Relaxed structures: CsH

One point defect at a time was put into CsH: H vacancy; Cs vacancy; Li interstitial. The perfect cell has 36 atoms. Its lattice was held, and the atoms relaxed.

A neutral H vacancy in CsH (P-6m2), 36-atom cell, spin-polarized, relaxed in r2SCAN (VASP):
{"group": "R3m", "cell": {"a": 12.939, "c": 23.608}, "sites": [["Cs", "9b", 0.2179, 0.4359, 0.2758], ["Cs", "9b", 0.2181, 0.4363, 0.4467], ["Cs", "9b", 0.2217, 0.1108, 0.2775], ["Cs", "9b", 0.2219, 0.4439, 0.612], ["Cs", "9b", 0.222, 0.4439, 0.7775], ["Cs", "9b", 0.222, 0.111, 0.444], ["H", "3a", 0, 0, 0.0276], ["H", "3a", 0, 0, 0.194], ["H", "3a", 0, 0, 0.3611], ["H", "3a", 0, 0, 0.5284], ["H", "3a", 0, 0, 0.8609], ["H", "18c", 0.0014, 0.3344, 0.8611], ["H", "18c", 0.0032, 0.3348, 0.0278]]}

A neutral H vacancy in CsH (P-6m2), 36-atom cell, spin-polarized, relaxed in PBEsol (VASP):
{"group": "R3m", "cell": {"a": 12.692, "c": 23.034}, "sites": [["Cs", "9b", 0.2179, 0.4358, 0.2757], ["Cs", "9b", 0.2182, 0.4363, 0.4468], ["Cs", "9b", 0.2216, 0.1108, 0.2775], ["Cs", "9b", 0.2219, 0.4437, 0.612], ["Cs", "9b", 0.2219, 0.4438, 0.7775], ["Cs", "9b", 0.2221, 0.1111, 0.444], ["H", "3a", 0, 0, 0.0275], ["H", "3a", 0, 0, 0.194], ["H", "3a", 0, 0, 0.3612], ["H", "3a", 0, 0, 0.529], ["H", "3a", 0, 0, 0.8603], ["H", "18c", 0.0014, 0.3343, 0.8611], ["H", "18c", 0.0026, 0.3347, 0.0278]]}

A neutral Cs vacancy in CsH (P-6m2), 36-atom cell, spin-polarized, relaxed in r2SCAN (VASP):
{"group": "R3m", "cell": {"a": 12.939, "c": 23.608}, "sites": [["Cs", "3a", 0, 0, 0.1719], ["Cs", "3a", 0, 0, 0.3507], ["Cs", "3a", 0, 0, 0.6497], ["Cs", "3a", 0, 0, 0.8271], ["Cs", "3a", 0, 0, 0.9988], ["Cs", "18c", 0.0006, 0.331, 0.0002], ["Cs", "18c", 0.0016, 0.328, 0.5001], ["H", "9b", 0.0906, 0.5453, 0.2544], ["H", "9b", 0.0916, 0.5458, 0.0793], ["H", "9b", 0.1092, 0.5546, 0.4152], ["H", "9b", 0.1102, 0.5551, 0.9189], ["H", "9b", 0.1103, 0.2207, 0.9148], ["H", "9b", 0.1106, 0.2212, 0.0841]]}

A neutral Cs vacancy in CsH (P-6m2), 36-atom cell, spin-polarized, relaxed in PBEsol (VASP):
{"group": "R3m", "cell": {"a": 12.692, "c": 23.034}, "sites": [["Cs", "3a", 0, 0, 0.1725], ["Cs", "3a", 0, 0, 0.3531], ["Cs", "3a", 0, 0, 0.6477], ["Cs", "3a", 0, 0, 0.8265], ["Cs", "3a", 0, 0, 0.9987], ["Cs", "18c", 0.0005, 0.3309, 0.0002], ["Cs", "18c", 0.002, 0.3287, 0.5001], ["H", "9b", 0.0895, 0.5447, 0.2544], ["H", "9b", 0.0899, 0.545, 0.0793], ["H", "9b", 0.109, 0.5545, 0.4151], ["H", "9b", 0.1096, 0.5548, 0.9188], ["H", "9b", 0.11, 0.22, 0.9147], ["H", "9b", 0.1105, 0.221, 0.0842]]}

A neutral Li interstitial in CsH (P-6m2), 36-atom cell, relaxed in r2SCAN (VASP):
{"group": "R3m", "cell": {"a": 12.939, "c": 23.608}, "sites": [["Cs", "9b", 0.0937, 0.5468, 0.0623], ["Cs", "9b", 0.0968, 0.5484, 0.8848], ["Cs", "9b", 0.1076, 0.5538, 0.5563], ["Cs", "9b", 0.1092, 0.5546, 0.7217], ["Cs", "9b", 0.1103, 0.2207, 0.5582], ["Cs", "9b", 0.1104, 0.2207, 0.7234], ["H", "9b", 0.1641, 0.0821, 0.3071], ["H", "9b", 0.2147, 0.1074, 0.8105], ["H", "9b", 0.2195, 0.1098, 0.6399], ["H", "9b", 0.2197, 0.1098, 0.4707], ["H", "9b", 0.2217, 0.1108, 0.138], ["H", "9b", 0.2219, 0.4438, 0.6401], ["Li", "3a", 0, 0, 0.3084]]}

A neutral Li interstitial in CsH (P-6m2), 36-atom cell, relaxed in PBEsol (VASP):
{"group": "R3m", "cell": {"a": 12.692, "c": 23.034}, "sites": [["Cs", "9b", 0.0943, 0.5471, 0.0625], ["Cs", "9b", 0.0971, 0.5485, 0.8844], ["Cs", "9b", 0.1076, 0.5538, 0.5565], ["Cs", "9b", 0.109, 0.5545, 0.7215], ["Cs", "9b", 0.1103, 0.2206, 0.7235], ["Cs", "9b", 0.1103, 0.2207, 0.5584], ["H", "9b", 0.168, 0.084, 0.3069], ["H", "9b", 0.2147, 0.1073, 0.8107], ["H", "9b", 0.2195, 0.1097, 0.4708], ["H", "9b", 0.2199, 0.11, 0.64], ["H", "9b", 0.2216, 0.1108, 0.1378], ["H", "9b", 0.2219, 0.4438, 0.6401], ["Li", "3a", 0, 0, 0.3078]]}
